Relaxed structures: La3Al15Ti5O37

In La3Al15Ti5O37, every Ti atom was replaced by Si, Ge, Zr or Hf. Each began in the structure of La3Al15Ti5O37, and the atoms and the lattice relaxed within its symmetry.

La3Al15Ti5O37 (Cc), relaxed in PBEsol (our DFT code):
{"group": "Cc", "cell": {"a": 22.656, "b": 11.278, "c": 9.824, "beta": 97.65}, "sites": [["Al", "4a", 0.0198, 0.2425, 0.8356], ["Al", "4a", 0.0217, 0.1268, 0.0934], ["Al", "4a", 0.0289, 0.4927, 0.3254], ["Al", "4a", 0.1117, 0.3718, 0.1113], ["Al", "4a", 0.1132, 0.1018, 0.6177], ["Al", "4a", 0.1145, 0.2407, 0.3552], ["Al", "4a", 0.1275, 0.3759, 0.6169], ["Al", "4a", 0.1945, 0.1264, 0.1527], ["Al", "4a", 0.1972, 0.0105, 0.397], ["Al", "4a", 0.2399, 0.2504, 0.5779], ["Al", "4a", 0.3153, 0.0121, 0.6045], ["Al", "4a", 0.3169, 0.1313, 0.3601], ["Al", "4a", 0.3842, 0.1266, 0.8779], ["Al", "4a", 0.4146, 0.1215, 0.215], ["Al", "4a", 0.4487, 0.1221, 0.5474], ["La", "4a", 0.2746, 0.3617, 0.1767], ["La", "4a", 0.3687, 0.3559, 0.5432], ["La", "4a", 0.4826, 0.4016, 0.8885], ["O", "4a", 0.0577, 0.0059, 0.5384], ["O", "4a", 0.059, 0.1435, 0.2691], ["O", "4a", 0.0701, 0.376, 0.7538], ["O", "4a", 0.0706, 0.4878, 0.5163], ["O", "4a", 0.0711, 0.2536, 0.0008], ["O", "4a", 0.0728, 0.2548, 0.5222], ["O", "4a", 0.0781, 0.1506, 0.7707], ["O", "4a", 0.0797, 0.3819, 0.2738], ["O", "4a", 0.1609, 0.1288, 0.4726], ["O", "4a", 0.1623, 0.3781, 0.9694], ["O", "4a", 0.1645, 0.2577, 0.2123], ["O", "4a", 0.1658, 0, 0.2228], ["O", "4a", 0.168, 0.494, 0.1879], ["O", "4a", 0.1717, 0.2564, 0.7075], ["O", "4a", 0.1721, 0.3495, 0.4765], ["O", "4a", 0.1753, 0.1189, 0.975], ["O", "4a", 0.2592, 0.4924, 0.395], ["O", "4a", 0.2703, 0.2804, 0.9501], ["O", "4a", 0.272, 0.1262, 0.1853], ["O", "4a", 0.2737, 0.0144, 0.4305], ["O", "4a", 0.2758, 0.1317, 0.6671], ["O", "4a", 0.2782, 0.2602, 0.42], ["O", "4a", 0.2823, 0.3773, 0.6698], ["O", "4a", 0.3583, 0.4109, 0.0607], ["O", "4a", 0.3674, 0.006, 0.2787], ["O", "4a", 0.3683, 0.4774, 0.3233], ["O", "4a", 0.3708, 0.126, 0.5231], ["O", "4a", 0.3715, 0.1042, 0.0477], ["O", "4a", 0.3716, 0.243, 0.281], ["O", "4a", 0.3823, 0.2761, 0.8255], ["O", "4a", 0.4587, 0.4844, 0.6567], ["O", "4a", 0.4656, 0.2598, 0.618], ["O", "4a", 0.4687, 0.2446, 0.1588], ["O", "4a", 0.4703, 0.1168, 0.8966], ["O", "4a", 0.475, 0.0038, 0.1566], ["O", "4a", 0.475, 0.377, 0.3909], ["O", "4a", 0.4761, 0.1182, 0.3791], ["Ti", "4a", 0.0125, 0.3633, 0.5634], ["Ti", "4a", 0.1387, 0.2366, 0.8679], ["Ti", "4a", 0.1824, 0.4872, 0.3781], ["Ti", "4a", 0.3145, 0.3662, 0.86], ["Ti", "4a", 0.4131, 0.3921, 0.2178]]}

La3Al15Zr5O37 (Cc), relaxed in HSE06 (our DFT code):
{"group": "Cc", "cell": {"a": 23.087, "b": 11.605, "c": 10.003, "beta": 97.27}, "sites": [["Al", "4a", 0.0189, 0.1256, 0.0915], ["Al", "4a", 0.0265, 0.4641, 0.3094], ["Al", "4a", 0.0392, 0.1997, 0.8422], ["Al", "4a", 0.0982, 0.1246, 0.599], ["Al", "4a", 0.113, 0.2424, 0.3518], ["Al", "4a", 0.1172, 0.331, 0.0972], ["Al", "4a", 0.1232, 0.3949, 0.5874], ["Al", "4a", 0.1945, 0.0315, 0.432], ["Al", "4a", 0.2005, 0.1083, 0.1715], ["Al", "4a", 0.2348, 0.2971, 0.5669], ["Al", "4a", 0.3047, 0.0563, 0.6402], ["Al", "4a", 0.3131, 0.1395, 0.3769], ["Al", "4a", 0.3999, 0.1453, 0.8783], ["Al", "4a", 0.4111, 0.0891, 0.2363], ["Al", "4a", 0.4436, 0.1287, 0.5382], ["La", "4a", 0.2623, 0.3837, 0.1891], ["La", "4a", 0.3702, 0.3644, 0.5509], ["La", "4a", 0.4825, 0.3969, 0.8784], ["O", "4a", 0.0512, 0.0147, 0.5487], ["O", "4a", 0.0569, 0.1436, 0.2667], ["O", "4a", 0.0615, 0.2379, 0.0109], ["O", "4a", 0.0713, 0.4836, 0.4741], ["O", "4a", 0.072, 0.2613, 0.5174], ["O", "4a", 0.0725, 0.4127, 0.7281], ["O", "4a", 0.0826, 0.368, 0.2544], ["O", "4a", 0.101, 0.1635, 0.7681], ["O", "4a", 0.1527, 0.1401, 0.4836], ["O", "4a", 0.1571, 0.3327, 0.9493], ["O", "4a", 0.1625, 0.4671, 0.1476], ["O", "4a", 0.1667, 0.2359, 0.2174], ["O", "4a", 0.1681, 0.3587, 0.4536], ["O", "4a", 0.1779, 0.0972, 0.0026], ["O", "4a", 0.1787, 0.3211, 0.6958], ["O", "4a", 0.1802, 0.0103, 0.7631], ["O", "4a", 0.2428, 0.492, 0.8724], ["O", "4a", 0.2592, 0.174, 0.6839], ["O", "4a", 0.2656, 0.2617, 0.9519], ["O", "4a", 0.2699, 0.0391, 0.4688], ["O", "4a", 0.2767, 0.2699, 0.4219], ["O", "4a", 0.2772, 0.0924, 0.207], ["O", "4a", 0.2851, 0.4027, 0.6548], ["O", "4a", 0.3511, 0.4068, 0.0649], ["O", "4a", 0.3616, 0.4597, 0.3339], ["O", "4a", 0.3652, 0.1248, 0.5354], ["O", "4a", 0.3655, 0.0312, 0.7779], ["O", "4a", 0.3734, 0.2156, 0.2926], ["O", "4a", 0.3818, 0.2845, 0.8209], ["O", "4a", 0.408, 0.1331, 0.0575], ["O", "4a", 0.4527, 0.482, 0.6594], ["O", "4a", 0.4594, 0.266, 0.6002], ["O", "4a", 0.4662, 0.0802, 0.3823], ["O", "4a", 0.4728, 0.0207, 0.659], ["O", "4a", 0.4775, 0.1498, 0.8749], ["O", "4a", 0.4813, 0.3932, 0.3904], ["O", "4a", 0.4877, 0.2626, 0.1929], ["Zr", "4a", 0.0045, 0.3718, 0.5734], ["Zr", "4a", 0.1543, 0.4836, 0.8486], ["Zr", "4a", 0.1949, 0.1972, 0.8364], ["Zr", "4a", 0.3113, 0.3776, 0.8667], ["Zr", "4a", 0.4143, 0.3707, 0.2207]]}

La3Al15Hf5O37 (Cc), relaxed in HSE06 (our DFT code):
{"group": "Cc", "cell": {"a": 23.043, "b": 11.59, "c": 9.989, "beta": 97.23}, "sites": [["Al", "4a", 0.019, 0.1257, 0.0921], ["Al", "4a", 0.0262, 0.4654, 0.3098], ["Al", "4a", 0.0391, 0.2005, 0.8417], ["Al", "4a", 0.0986, 0.1244, 0.5995], ["Al", "4a", 0.1129, 0.2426, 0.3518], ["Al", "4a", 0.1172, 0.3319, 0.0967], ["Al", "4a", 0.1231, 0.3949, 0.5879], ["Al", "4a", 0.1942, 0.0311, 0.4312], ["Al", "4a", 0.2001, 0.1085, 0.1709], ["Al", "4a", 0.2347, 0.2968, 0.5678], ["Al", "4a", 0.3044, 0.0555, 0.6401], ["Al", "4a", 0.313, 0.1394, 0.3767], ["Al", "4a", 0.3995, 0.1454, 0.8779], ["Al", "4a", 0.4108, 0.0902, 0.2353], ["Al", "4a", 0.4441, 0.1286, 0.5375], ["Hf", "4a", 0.0046, 0.3713, 0.5735], ["Hf", "4a", 0.1544, 0.4844, 0.8481], ["Hf", "4a", 0.195, 0.198, 0.8369], ["Hf", "4a", 0.3118, 0.3794, 0.8676], ["Hf", "4a", 0.4144, 0.3713, 0.2218], ["La", "4a", 0.2623, 0.3828, 0.1887], ["La", "4a", 0.3702, 0.3638, 0.5515], ["La", "4a", 0.4823, 0.3965, 0.8797], ["O", "4a", 0.0516, 0.0144, 0.5489], ["O", "4a", 0.057, 0.1433, 0.2672], ["O", "4a", 0.0616, 0.2385, 0.0109], ["O", "4a", 0.0713, 0.4842, 0.4753], ["O", "4a", 0.0719, 0.2613, 0.5182], ["O", "4a", 0.0725, 0.4116, 0.7294], ["O", "4a", 0.0826, 0.3688, 0.2549], ["O", "4a", 0.1013, 0.1641, 0.7686], ["O", "4a", 0.1529, 0.1406, 0.4833], ["O", "4a", 0.1577, 0.333, 0.9496], ["O", "4a", 0.1628, 0.4674, 0.1487], ["O", "4a", 0.1666, 0.2362, 0.2174], ["O", "4a", 0.1679, 0.3597, 0.4537], ["O", "4a", 0.1776, 0.0977, 0.0019], ["O", "4a", 0.1787, 0.3209, 0.6956], ["O", "4a", 0.1798, 0.0106, 0.7619], ["O", "4a", 0.2429, 0.4922, 0.8736], ["O", "4a", 0.2587, 0.1727, 0.6836], ["O", "4a", 0.2663, 0.2612, 0.9507], ["O", "4a", 0.2699, 0.038, 0.4679], ["O", "4a", 0.2766, 0.2695, 0.4225], ["O", "4a", 0.277, 0.0934, 0.2066], ["O", "4a", 0.2852, 0.4019, 0.656], ["O", "4a", 0.3514, 0.4068, 0.0652], ["O", "4a", 0.3618, 0.4608, 0.3342], ["O", "4a", 0.3655, 0.1244, 0.5348], ["O", "4a", 0.3655, 0.0306, 0.7776], ["O", "4a", 0.3733, 0.217, 0.292], ["O", "4a", 0.3814, 0.2845, 0.8198], ["O", "4a", 0.408, 0.1332, 0.0572], ["O", "4a", 0.4529, 0.4815, 0.66], ["O", "4a", 0.4595, 0.2655, 0.6012], ["O", "4a", 0.4664, 0.0823, 0.3799], ["O", "4a", 0.4734, 0.0204, 0.6574], ["O", "4a", 0.4772, 0.1485, 0.8749], ["O", "4a", 0.4808, 0.3925, 0.3908], ["O", "4a", 0.4873, 0.2638, 0.1909]]}

La3Al15Hf5O37 (Cc), relaxed in PBEsol (CP2K):
{"group": "Cc", "cell": {"a": 22.974, "b": 11.546, "c": 10.01, "beta": 97.26}, "sites": [["Al", "4a", 0.0188, 0.1255, 0.0922], ["Al", "4a", 0.0264, 0.4726, 0.3141], ["Al", "4a", 0.0385, 0.209, 0.8411], ["Al", "4a", 0.1007, 0.1221, 0.6043], ["Al", "4a", 0.113, 0.2449, 0.3527], ["Al", "4a", 0.1158, 0.3391, 0.0959], ["Al", "4a", 0.1229, 0.3936, 0.5905], ["Al", "4a", 0.1931, 0.0311, 0.4264], ["Al", "4a", 0.1985, 0.1106, 0.1668], ["Al", "4a", 0.2344, 0.294, 0.5669], ["Al", "4a", 0.3041, 0.0518, 0.6377], ["Al", "4a", 0.3138, 0.1367, 0.374], ["Al", "4a", 0.3979, 0.1449, 0.876], ["Al", "4a", 0.4123, 0.0941, 0.2349], ["Al", "4a", 0.4447, 0.1291, 0.5417], ["Hf", "4a", 0.004, 0.3705, 0.5713], ["Hf", "4a", 0.1566, 0.4843, 0.849], ["Hf", "4a", 0.1957, 0.199, 0.8379], ["Hf", "4a", 0.312, 0.3795, 0.8651], ["Hf", "4a", 0.4144, 0.373, 0.2198], ["La", "4a", 0.263, 0.3804, 0.1863], ["La", "4a", 0.3698, 0.3646, 0.5484], ["La", "4a", 0.482, 0.3965, 0.8799], ["O", "4a", 0.0525, 0.0137, 0.5462], ["O", "4a", 0.058, 0.1426, 0.2684], ["O", "4a", 0.0603, 0.243, 0.0129], ["O", "4a", 0.0709, 0.4892, 0.4837], ["O", "4a", 0.0716, 0.2617, 0.5194], ["O", "4a", 0.0717, 0.4059, 0.734], ["O", "4a", 0.0829, 0.3745, 0.2588], ["O", "4a", 0.1019, 0.1667, 0.7721], ["O", "4a", 0.1553, 0.1448, 0.4858], ["O", "4a", 0.1593, 0.3346, 0.9505], ["O", "4a", 0.1641, 0.4696, 0.1521], ["O", "4a", 0.1666, 0.2402, 0.2168], ["O", "4a", 0.1679, 0.3619, 0.4542], ["O", "4a", 0.175, 0.099, 0.997], ["O", "4a", 0.1774, 0.012, 0.7555], ["O", "4a", 0.1792, 0.3196, 0.6978], ["O", "4a", 0.2438, 0.4924, 0.8744], ["O", "4a", 0.2589, 0.1704, 0.6855], ["O", "4a", 0.2671, 0.2613, 0.9487], ["O", "4a", 0.2699, 0.0333, 0.463], ["O", "4a", 0.2762, 0.0979, 0.2016], ["O", "4a", 0.2769, 0.2693, 0.4207], ["O", "4a", 0.2853, 0.4023, 0.6566], ["O", "4a", 0.3522, 0.4071, 0.062], ["O", "4a", 0.3619, 0.4628, 0.3303], ["O", "4a", 0.3644, 0.0241, 0.781], ["O", "4a", 0.3653, 0.1237, 0.5368], ["O", "4a", 0.3737, 0.2211, 0.2927], ["O", "4a", 0.3809, 0.2854, 0.8159], ["O", "4a", 0.4071, 0.1348, 0.0552], ["O", "4a", 0.4539, 0.4834, 0.6584], ["O", "4a", 0.459, 0.2663, 0.6094], ["O", "4a", 0.4682, 0.0856, 0.3828], ["O", "4a", 0.4726, 0.0159, 0.6603], ["O", "4a", 0.4774, 0.1473, 0.8754], ["O", "4a", 0.4795, 0.3894, 0.3905], ["O", "4a", 0.4854, 0.2617, 0.188]]}

La3Al15Zr5O37 (Cc), held on the lattice of La3Al15Ti5O37, relaxed in HSE06 (our DFT code):
{"group": "Cc", "cell": {"a": 22.695, "b": 11.284, "c": 9.817, "beta": 97.56}, "sites": [["Al", "4a", 0.0188, 0.1248, 0.0933], ["Al", "4a", 0.0264, 0.4721, 0.3139], ["Al", "4a", 0.0387, 0.2067, 0.8445], ["Al", "4a", 0.1024, 0.1179, 0.6071], ["Al", "4a", 0.1127, 0.2438, 0.355], ["Al", "4a", 0.1159, 0.3376, 0.0997], ["Al", "4a", 0.123, 0.3914, 0.5925], ["Al", "4a", 0.193, 0.0339, 0.4261], ["Al", "4a", 0.1982, 0.111, 0.1661], ["Al", "4a", 0.2338, 0.2918, 0.5628], ["Al", "4a", 0.3049, 0.0494, 0.6348], ["Al", "4a", 0.314, 0.1327, 0.3718], ["Al", "4a", 0.3979, 0.1444, 0.8738], ["Al", "4a", 0.4132, 0.0935, 0.2356], ["Al", "4a", 0.4435, 0.129, 0.5428], ["La", "4a", 0.2617, 0.3788, 0.1792], ["La", "4a", 0.3693, 0.3656, 0.5441], ["La", "4a", 0.4821, 0.397, 0.8809], ["O", "4a", 0.0547, 0.0105, 0.5441], ["O", "4a", 0.059, 0.1399, 0.27], ["O", "4a", 0.0599, 0.2447, 0.015], ["O", "4a", 0.0713, 0.4886, 0.4832], ["O", "4a", 0.0722, 0.2589, 0.5201], ["O", "4a", 0.0722, 0.4062, 0.7361], ["O", "4a", 0.0816, 0.3727, 0.2584], ["O", "4a", 0.1006, 0.1652, 0.7731], ["O", "4a", 0.1574, 0.1468, 0.4919], ["O", "4a", 0.1612, 0.3298, 0.9585], ["O", "4a", 0.1635, 0.47, 0.1504], ["O", "4a", 0.1663, 0.239, 0.2204], ["O", "4a", 0.1676, 0.3591, 0.4558], ["O", "4a", 0.172, 0.0941, 0.9987], ["O", "4a", 0.1763, 0.0111, 0.7544], ["O", "4a", 0.1801, 0.3194, 0.7007], ["O", "4a", 0.2444, 0.4942, 0.8773], ["O", "4a", 0.262, 0.1713, 0.6853], ["O", "4a", 0.2692, 0.2549, 0.9589], ["O", "4a", 0.2695, 0.0281, 0.4595], ["O", "4a", 0.2755, 0.0969, 0.1988], ["O", "4a", 0.2758, 0.2644, 0.4178], ["O", "4a", 0.2831, 0.4049, 0.6475], ["O", "4a", 0.3519, 0.4086, 0.0576], ["O", "4a", 0.3621, 0.4652, 0.3268], ["O", "4a", 0.3639, 0.0223, 0.7817], ["O", "4a", 0.3646, 0.1195, 0.5375], ["O", "4a", 0.3736, 0.2179, 0.2958], ["O", "4a", 0.3815, 0.284, 0.8083], ["O", "4a", 0.4051, 0.1377, 0.0539], ["O", "4a", 0.4564, 0.485, 0.6527], ["O", "4a", 0.4591, 0.2665, 0.6094], ["O", "4a", 0.4678, 0.0811, 0.3876], ["O", "4a", 0.4707, 0.0169, 0.6634], ["O", "4a", 0.4768, 0.1511, 0.8701], ["O", "4a", 0.4798, 0.3901, 0.3929], ["O", "4a", 0.4862, 0.2565, 0.1947], ["Zr", "4a", 0.0038, 0.3728, 0.5682], ["Zr", "4a", 0.156, 0.482, 0.8528], ["Zr", "4a", 0.1973, 0.194, 0.8399], ["Zr", "4a", 0.3107, 0.3754, 0.8582], ["Zr", "4a", 0.4144, 0.3704, 0.2155]]}

La3Al15Zr5O37 (Cc), held on the lattice of La3Al15Ti5O37, relaxed in r2SCAN+D3(BJ) (our DFT code):
{"group": "Cc", "cell": {"a": 22.582, "b": 11.251, "c": 9.796, "beta": 97.72}, "sites": [["Al", "4a", 0.0192, 0.1242, 0.0941], ["Al", "4a", 0.0265, 0.4744, 0.3151], ["Al", "4a", 0.0387, 0.2079, 0.8456], ["Al", "4a", 0.1036, 0.1165, 0.6092], ["Al", "4a", 0.1126, 0.2444, 0.3559], ["Al", "4a", 0.1155, 0.3396, 0.101], ["Al", "4a", 0.1231, 0.3908, 0.5945], ["Al", "4a", 0.192, 0.0344, 0.4243], ["Al", "4a", 0.197, 0.112, 0.1646], ["Al", "4a", 0.2333, 0.2889, 0.5616], ["Al", "4a", 0.3049, 0.047, 0.633], ["Al", "4a", 0.314, 0.1303, 0.3704], ["Al", "4a", 0.3966, 0.1438, 0.8729], ["Al", "4a", 0.4133, 0.0954, 0.2359], ["Al", "4a", 0.4438, 0.1294, 0.5452], ["La", "4a", 0.2621, 0.3764, 0.1773], ["La", "4a", 0.3691, 0.3659, 0.5407], ["La", "4a", 0.4815, 0.3969, 0.8817], ["O", "4a", 0.0562, 0.0093, 0.5425], ["O", "4a", 0.0598, 0.1382, 0.2714], ["O", "4a", 0.0602, 0.2453, 0.0165], ["O", "4a", 0.0715, 0.4905, 0.4858], ["O", "4a", 0.0723, 0.2581, 0.5203], ["O", "4a", 0.0725, 0.4047, 0.7384], ["O", "4a", 0.0809, 0.3732, 0.2594], ["O", "4a", 0.1006, 0.1658, 0.7741], ["O", "4a", 0.1593, 0.1489, 0.495], ["O", "4a", 0.1627, 0.3288, 0.9624], ["O", "4a", 0.1639, 0.4709, 0.1516], ["O", "4a", 0.166, 0.2397, 0.2216], ["O", "4a", 0.1673, 0.3589, 0.4567], ["O", "4a", 0.17, 0.0926, 0.9978], ["O", "4a", 0.1748, 0.0107, 0.752], ["O", "4a", 0.1809, 0.3188, 0.7027], ["O", "4a", 0.2456, 0.4953, 0.8793], ["O", "4a", 0.2631, 0.1702, 0.6862], ["O", "4a", 0.269, 0.0247, 0.4569], ["O", "4a", 0.2708, 0.252, 0.961], ["O", "4a", 0.2746, 0.098, 0.1965], ["O", "4a", 0.2751, 0.2618, 0.4169], ["O", "4a", 0.2821, 0.4051, 0.6437], ["O", "4a", 0.3523, 0.4087, 0.0533], ["O", "4a", 0.3625, 0.4678, 0.323], ["O", "4a", 0.3632, 0.0195, 0.7828], ["O", "4a", 0.3647, 0.1176, 0.5378], ["O", "4a", 0.373, 0.2193, 0.2963], ["O", "4a", 0.3814, 0.2825, 0.8037], ["O", "4a", 0.4037, 0.1393, 0.0534], ["O", "4a", 0.4579, 0.486, 0.6507], ["O", "4a", 0.4596, 0.2667, 0.6128], ["O", "4a", 0.4682, 0.0829, 0.3891], ["O", "4a", 0.47, 0.0155, 0.6646], ["O", "4a", 0.476, 0.1495, 0.8685], ["O", "4a", 0.4794, 0.3887, 0.3939], ["O", "4a", 0.4861, 0.2555, 0.1956], ["Zr", "4a", 0.0034, 0.3725, 0.567], ["Zr", "4a", 0.1569, 0.4814, 0.8551], ["Zr", "4a", 0.1981, 0.1922, 0.8415], ["Zr", "4a", 0.3101, 0.3731, 0.8536], ["Zr", "4a", 0.4143, 0.3704, 0.2127]]}
